Relaxed structures: CsTlTe

Films of CsTlTe with (11-20) faces were cut to different thicknesses. Each has the bulk's composition, and bare surfaces. Indices refer to the conventional cell of the ordered crystal (P3m1). The in-plane lattice was held at the bulk's, and all atoms relaxed.

CsTlTe (P3m1), relaxed in HSE06 (our DFT code):
{"group": "P3m1", "cell": {"a": 5.056, "c": 6.403}, "sites": [["Cs", "1a", 0, 0, 0.0011], ["Te", "1b", "1/3", "2/3", 0.3679], ["Tl", "1c", "2/3", "1/3", 0.5798]]}

CsTlTe (P3m1), relaxed in PBEsol (our DFT code):
{"group": "P3m1", "cell": {"a": 4.952, "c": 6.179}, "sites": [["Cs", "1a", 0, 0, 0.992], ["Te", "1b", "1/3", "2/3", 0.3697], ["Tl", "1c", "2/3", "1/3", 0.5871]]}

CsTlTe (P3m1), relaxed in r2SCAN+SOC (our DFT code):
{"group": "P3m1", "cell": {"a": 5.059, "c": 6.206}, "sites": [["Cs", "1a", 0, 0, 0.9878], ["Te", "1b", "1/3", "2/3", 0.3744], ["Tl", "1c", "2/3", "1/3", 0.5866]]}

CsTlTe (P3m1), relaxed in LDA (SIESTA):
{"group": "P3m1", "cell": {"a": 4.901, "c": 5.976}, "sites": [["Cs", "1a", 0, 0, 0.9856], ["Te", "1b", "1/3", "2/3", 0.3691], ["Tl", "1c", "2/3", "1/3", 0.5942]]}

The (11-20) surface of CsTlTe (P3m1), 7.5 Å film, relaxed in HSE06 (our DFT code):
9
Lattice="6.3881 0 0 0 8.774 0 0 0 17.9737" pbc="T T F"
Cs 0.01 3.76 6.081
Te 3.361 1.52 6.629
Tl 3.005 7.284 6.692
Cs 6.262 0.544 8.987
Tl 2.658 3.5 8.987
Te 4.863 5.924 8.987
Te 3.361 1.52 11.345
Tl 3.005 7.284 11.282
Cs 0.01 3.76 11.892

The (11-20) surface of CsTlTe (P3m1), 7.5 Å film, relaxed in PBEsol (our DFT code):
9
Lattice="6.1708 0 0 0 8.5816 0 0 0 17.9737" pbc="T T F"
Cs 0.05 3.686 6.101
Te 3.213 1.467 6.678
Tl 2.773 7.065 6.933
Cs 6.064 0.619 8.987
Tl 2.613 3.484 8.987
Te 4.88 5.789 8.987
Tl 2.773 7.065 11.041
Te 3.213 1.467 11.296
Cs 0.05 3.686 11.873

The (11-20) surface of CsTlTe (P3m1), 7.5 Å film, relaxed in r2SCAN (our DFT code):
9
Lattice="6.1719 0 0 0 8.8221 0 0 0 17.9737" pbc="T T F"
Cs 0.031 3.805 6.035
Te 3.219 1.495 6.63
Tl 2.835 7.298 6.755
Cs 6.112 0.589 8.987
Tl 2.571 3.533 8.987
Te 4.782 5.968 8.987
Tl 2.835 7.298 11.218
Te 3.219 1.495 11.344
Cs 0.031 3.805 11.938

The (11-20) surface of CsTlTe (P3m1), 7.5 Å film, relaxed in r2SCAN+SOC (our DFT code):
9
Lattice="6.2068 0 0 0 8.7608 0 0 0 17.9737" pbc="T T F"
Cs 0.057 3.826 6.067
Te 3.273 1.482 6.632
Tl 2.842 7.258 6.729
Cs 6.16 0.537 8.987
Tl 2.573 3.46 8.987
Te 4.705 5.914 8.987
Tl 2.842 7.258 11.245
Te 3.273 1.482 11.342
Cs 0.057 3.826 11.907

The (11-20) surface of CsTlTe (P3m1), 7.5 Å film, relaxed in LDA (SIESTA):
9
Lattice="5.9774 0 0 0 8.4891 0 0 0 17.9737" pbc="T T F"
Cs 0.051 3.646 6.104
Te 3.066 1.435 6.69
Tl 2.605 6.934 7.111
Cs 5.872 0.699 8.987
Tl 2.571 3.487 8.987
Te 4.941 5.738 8.987
Tl 2.605 6.934 10.862
Te 3.066 1.435 11.284
Cs 0.051 3.646 11.87

The (11-20) surface of CsTlTe (P3m1), 9.9 Å film, relaxed in HSE06 (our DFT code):
12
Lattice="6.3881 0 0 0 8.774 0 0 0 20.4605" pbc="T T F"
Cs 0.028 3.739 6.227
Tl 2.893 7.303 6.397
Te 3.303 1.513 6.835
Te 4.475 5.887 8.707
Cs 6.325 0.309 8.757
Tl 2.794 3.184 9.464
Tl 2.794 7.571 10.996
Cs 6.325 4.696 11.704
Te 4.475 1.5 11.753
Te 3.303 5.9 13.625
Tl 2.893 2.916 14.064
Cs 0.028 8.126 14.233

The (11-20) surface of CsTlTe (P3m1), 9.9 Å film, relaxed in PBEsol (our DFT code):
12
Lattice="6.1708 0 0 0 8.5816 0 0 0 20.4605" pbc="T T F"
Cs 0.139 3.73 6.353
Tl 2.693 7.139 6.505
Te 3.266 1.485 6.84
Cs 6.146 0.282 8.781
Te 4.264 5.746 8.789
Tl 2.635 3.072 9.435
Tl 2.635 7.363 11.026
Te 4.264 1.455 11.671
Cs 6.146 4.572 11.68
Te 3.266 5.776 13.621
Tl 2.693 2.849 13.956
Cs 0.139 8.021 14.107

The (11-20) surface of CsTlTe (P3m1), 9.9 Å film, relaxed in r2SCAN (our DFT code):
12
Lattice="6.1719 0 0 0 8.8221 0 0 0 20.4605" pbc="T T F"
Cs 0.128 3.844 6.248
Tl 2.756 7.366 6.345
Te 3.262 1.505 6.755
Te 4.214 5.924 8.736
Cs 6.163 0.271 8.772
Tl 2.623 3.146 9.376
Tl 2.623 7.557 11.084
Te 4.214 1.512 11.725
Cs 6.163 4.682 11.688
Te 3.262 5.916 13.705
Tl 2.756 2.955 14.116
Cs 0.128 8.255 14.213

The (11-20) surface of CsTlTe (P3m1), 9.9 Å film, relaxed in r2SCAN+SOC (our DFT code):
12
Lattice="6.2068 0 0 0 8.7608 0 0 0 20.4605" pbc="T T F"
Cs 0.165 3.863 6.281
Tl 2.778 7.324 6.36
Te 3.306 1.498 6.757
Cs 6.204 0.246 8.778
Te 4.186 5.874 8.762
Tl 2.617 3.098 9.363
Tl 2.617 7.479 11.098
Te 4.186 1.493 11.698
Cs 6.204 4.627 11.682
Te 3.306 5.878 13.704
Tl 2.778 2.943 14.101
Cs 0.165 8.243 14.179

The (11-20) surface of CsTlTe (P3m1), 9.9 Å film, relaxed in LDA (SIESTA):
12
Lattice="5.9774 0 0 0 8.4891 0 0 0 20.4605" pbc="T T F"
Cs 0.207 3.736 6.424
Tl 2.501 7.06 6.59
Te 3.212 1.474 6.833
Cs 0.003 0.269 8.801
Te 4.131 5.673 8.818
Tl 2.513 3.011 9.424
Tl 2.513 7.256 11.037
Te 4.131 1.428 11.642
Cs 0.003 4.513 11.66
Te 3.212 5.719 13.627
Tl 2.501 2.815 13.871
Cs 0.207 7.98 14.037

The (11-20) surface of CsTlTe (P3m1), 12.4 Å film, relaxed in HSE06 (our DFT code):
15
Lattice="6.3881 0 0 0 8.774 0 0 0 22.9473" pbc="T T F"
Tl 3.047 7.338 6.16
Cs 6.381 3.792 6.72
Te 3.332 1.484 6.819
Cs 0.022 8.621 8.56
Te 3.65 5.971 8.935
Tl 2.751 2.787 9.622
Te 5.065 1.58 11.474
Cs 0.036 5.062 11.474
Tl 2.887 7.952 11.474
Tl 2.751 2.787 13.325
Te 3.65 5.971 14.012
Cs 0.022 8.621 14.387
Te 3.332 1.484 16.128
Cs 6.381 3.792 16.228
Tl 3.047 7.338 16.788

The (11-20) surface of CsTlTe (P3m1), 12.4 Å film, relaxed in PBEsol (our DFT code):
15
Lattice="6.1708 0 0 0 8.5816 0 0 0 22.9473" pbc="T T F"
Tl 2.857 7.16 6.269
Te 3.259 1.452 6.926
Cs 0.096 3.761 6.944
Cs 0.036 8.373 8.601
Te 3.385 5.824 9.042
Tl 2.646 2.66 9.728
Te 5.042 1.564 11.474
Cs 0.081 5.03 11.474
Tl 2.753 7.891 11.474
Tl 2.646 2.66 13.22
Te 3.385 5.824 13.906
Cs 0.036 8.373 14.346
Te 3.259 1.452 16.022
Cs 0.096 3.761 16.003
Tl 2.857 7.16 16.678

The (11-20) surface of CsTlTe (P3m1), 12.4 Å film, relaxed in r2SCAN (our DFT code):
15
Lattice="6.1719 0 0 0 8.8221 0 0 0 22.9473" pbc="T T F"
Tl 2.958 7.397 6.116
Te 3.25 1.479 6.813
Cs 0.09 3.893 6.799
Cs 0.057 8.598 8.541
Te 3.355 5.997 8.94
Tl 2.628 2.735 9.648
Te 4.986 1.582 11.474
Cs 0.05 5.143 11.474
Tl 2.726 8.063 11.474
Tl 2.628 2.735 13.299
Te 3.355 5.997 14.007
Cs 0.057 8.598 14.406
Te 3.25 1.479 16.134
Cs 0.09 3.893 16.149
Tl 2.958 7.397 16.831

The (11-20) surface of CsTlTe (P3m1), 12.4 Å film, relaxed in r2SCAN+SOC (our DFT code):
15
Lattice="6.2068 0 0 0 8.7608 0 0 0 22.9473" pbc="T T F"
Tl 2.995 7.343 6.151
Te 3.289 1.477 6.818
Cs 0.117 3.895 6.773
Cs 0.067 8.554 8.565
Te 3.391 5.953 8.957
Tl 2.617 2.71 9.627
Te 4.911 1.56 11.474
Cs 0.048 5.073 11.474
Tl 2.712 7.971 11.474
Tl 2.617 2.71 13.32
Te 3.391 5.953 13.99
Cs 0.067 8.554 14.382
Te 3.289 1.477 16.129
Cs 0.117 3.895 16.175
Tl 2.995 7.343 16.796

The (11-20) surface of CsTlTe (P3m1), 12.4 Å film, relaxed in LDA (SIESTA):
15
Lattice="5.9774 0 0 0 8.4891 0 0 0 22.9473" pbc="T T F"
Tl 2.656 7.083 6.324
Te 3.185 1.452 6.956
Cs 0.141 3.787 7.044
Cs 0.038 8.258 8.618
Te 3.268 5.733 9.07
Tl 2.549 2.593 9.765
Te 4.98 1.531 11.474
Cs 0.107 4.994 11.474
Tl 2.653 7.82 11.474
Tl 2.549 2.593 13.183
Te 3.268 5.733 13.877
Cs 0.038 8.258 14.329
Cs 0.141 3.787 15.904
Te 3.185 1.452 15.992
Tl 2.656 7.083 16.624

The (11-20) surface of CsTlTe (P3m1), 14.9 Å film, relaxed in HSE06 (our DFT code):
18
Lattice="6.3881 0 0 0 8.774 0 0 0 25.4342" pbc="T T F"
Cs 6.382 3.63 6.166
Te 3.263 1.501 6.982
Tl 2.891 7.196 7.155
Te 5.205 5.869 8.966
Cs 6.296 0.627 9.117
Tl 2.778 3.625 9.281
Tl 2.786 7.074 10.866
Te 3.374 1.491 11.697
Cs 6.335 4.083 12.039
Cs 6.335 8.47 13.396
Te 3.374 5.878 13.737
Tl 2.786 2.687 14.568
Tl 2.778 8.012 16.153
Cs 6.296 5.014 16.317
Te 5.205 1.482 16.469
Tl 2.891 2.809 18.28
Te 3.263 5.888 18.453
Cs 6.382 8.017 19.269

The (11-20) surface of CsTlTe (P3m1), 14.9 Å film, relaxed in PBEsol (our DFT code):
18
Lattice="6.1708 0 0 0 8.5816 0 0 0 25.4342" pbc="T T F"
Cs 6.156 3.603 6.339
Te 3.11 1.5 7.199
Tl 2.76 6.998 7.556
Te 5.248 5.729 9.207
Cs 6.101 0.708 9.27
Tl 2.693 3.65 9.439
Tl 2.687 6.868 10.838
Te 3.119 1.434 11.759
Cs 6.098 3.835 12.219
Cs 6.098 8.126 13.216
Te 3.119 5.725 13.675
Tl 2.687 2.578 14.596
Tl 2.693 7.941 15.995
Te 5.248 1.438 16.227
Cs 6.101 4.999 16.164
Tl 2.76 2.708 17.878
Te 3.11 5.791 18.236
Cs 6.156 7.894 19.095

The (11-20) surface of CsTlTe (P3m1), 14.9 Å film, relaxed in r2SCAN (our DFT code):
18
Lattice="6.1719 0 0 0 8.8221 0 0 0 25.4342" pbc="T T F"
Cs 0.013 3.671 6.122
Te 3.142 1.487 6.981
Tl 2.768 7.213 7.19
Te 5.129 5.908 8.991
Cs 6.114 0.691 9.181
Tl 2.673 3.671 9.267
Tl 2.661 7.089 10.815
Te 3.176 1.506 11.71
Cs 6.131 4.052 12.097
Cs 6.131 8.463 13.337
Te 3.176 5.917 13.724
Tl 2.661 2.678 14.619
Tl 2.673 8.082 16.168
Cs 6.114 5.102 16.253
Te 5.129 1.497 16.443
Tl 2.768 2.802 18.244
Te 3.142 5.898 18.453
Cs 0.013 8.083 19.312

The (11-20) surface of CsTlTe (P3m1), 14.9 Å film, relaxed in r2SCAN+SOC (our DFT code):
18
Lattice="6.2068 0 0 0 8.7608 0 0 0 25.4342" pbc="T T F"
Cs 0.06 3.697 6.168
Te 3.202 1.469 6.976
Tl 2.772 7.174 7.18
Te 5.046 5.866 9.013
Cs 6.168 0.655 9.17
Tl 2.668 3.605 9.257
Tl 2.651 7.036 10.857
Te 3.233 1.496 11.689
Cs 6.187 4.045 12.073
Cs 6.187 8.426 13.361
Te 3.233 5.877 13.746
Tl 2.651 2.655 14.577
Tl 2.668 7.986 16.177
Cs 6.168 5.035 16.264
Te 5.046 1.485 16.422
Tl 2.772 2.794 18.254
Te 3.202 5.85 18.458
Cs 0.06 8.077 19.266

The (11-20) surface of CsTlTe (P3m1), 14.9 Å film, relaxed in LDA (SIESTA):
18
Lattice="5.9774 0 0 0 8.4891 0 0 0 25.4342" pbc="T T F"
Cs 5.96 3.579 6.388
Te 2.992 1.485 7.243
Tl 2.646 6.89 7.593
Te 5.19 5.665 9.247
Cs 5.902 0.739 9.339
Tl 2.601 3.633 9.486
Tl 2.591 6.788 10.813
Te 2.998 1.41 11.782
Cs 5.903 3.767 12.253
Cs 5.903 8.011 13.181
Te 2.998 5.655 13.652
Tl 2.591 2.544 14.621
Tl 2.601 7.877 15.948
Cs 5.902 4.984 16.095
Te 5.19 1.42 16.187
Tl 2.646 2.645 17.841
Te 2.992 5.73 18.192
Cs 5.96 7.823 19.047
